Relaxed structures: K4Na2PSb

In K4Na2PSb, a fraction x of the Sb atoms was replaced by Bi. Every composition used one cell of 16 atoms with 2 of these sites, and the atoms and the lattice relaxed.

K4Na2PSb (Amm2), relaxed in PBEsol (VASP):
{"group": "Amm2", "cell": {"a": 10.548, "b": 5.401, "c": 9.35}, "sites": [["K", "4c", 0.1745, 0, 0.6666], ["K", "4c", 0.3431, 0, 0], ["Na", "2a", 0, 0, 0.3334], ["Na", "2b", 0.5, 0, 0.3334], ["P", "2b", 0.5, 0, 0.6666], ["Sb", "2a", 0, 0, 0]]}

K4Na2PSb (Amm2), relaxed in r2SCAN (VASP):
{"group": "Amm2", "cell": {"a": 10.648, "b": 5.422, "c": 9.401}, "sites": [["K", "4c", 0.1744, 0, 0.333], ["K", "4c", 0.344, 0, 0.0001], ["Na", "2a", 0, 0, 0.6664], ["Na", "2b", 0.5, 0, 0.6676], ["P", "2b", 0.5, 0, 0.3335], ["Sb", "2a", 0, 0, 0.9996]]}

K8Na4P2BiSb (Imm2), relaxed in r2SCAN (VASP):
{"group": "Imm2", "cell": {"a": 5.443, "b": 21.38, "c": 9.445}, "sites": [["Bi", "2a", 0, 0, 0.001], ["K", "4d", 0, 0.0876, 0.6653], ["K", "4d", 0, 0.1729, 0.999], ["K", "4d", 0, 0.3281, 0.0006], ["K", "4d", 0, 0.4119, 0.669], ["Na", "2a", 0, 0, 0.3364], ["Na", "2b", 0, 0.5, 0.3316], ["Na", "4d", 0, 0.2501, 0.3319], ["P", "4d", 0, 0.2496, 0.6662], ["Sb", "2b", 0, 0.5, 0.0004]]}

K4Na2PBi (Amm2), relaxed in PBEsol (VASP):
{"group": "Amm2", "cell": {"a": 10.639, "b": 5.454, "c": 9.436}, "sites": [["Bi", "2a", 0, 0, 0], ["K", "4c", 0.1775, 0, 0.6665], ["K", "4c", 0.3449, 0, 0], ["Na", "2a", 0, 0, 0.3334], ["Na", "2b", 0.5, 0, 0.3336], ["P", "2b", 0.5, 0, 0.6666]]}

K4Na2PBi (Amm2), relaxed in r2SCAN (VASP):
{"group": "Amm2", "cell": {"a": 10.731, "b": 5.477, "c": 9.476}, "sites": [["Bi", "2a", 0, 0, 0.9997], ["K", "4c", 0.1771, 0, 0.6665], ["K", "4c", 0.3457, 0, 0.0002], ["Na", "2a", 0, 0, 0.333], ["Na", "2b", 0.5, 0, 0.3338], ["P", "2b", 0.5, 0, 0.6668]]}
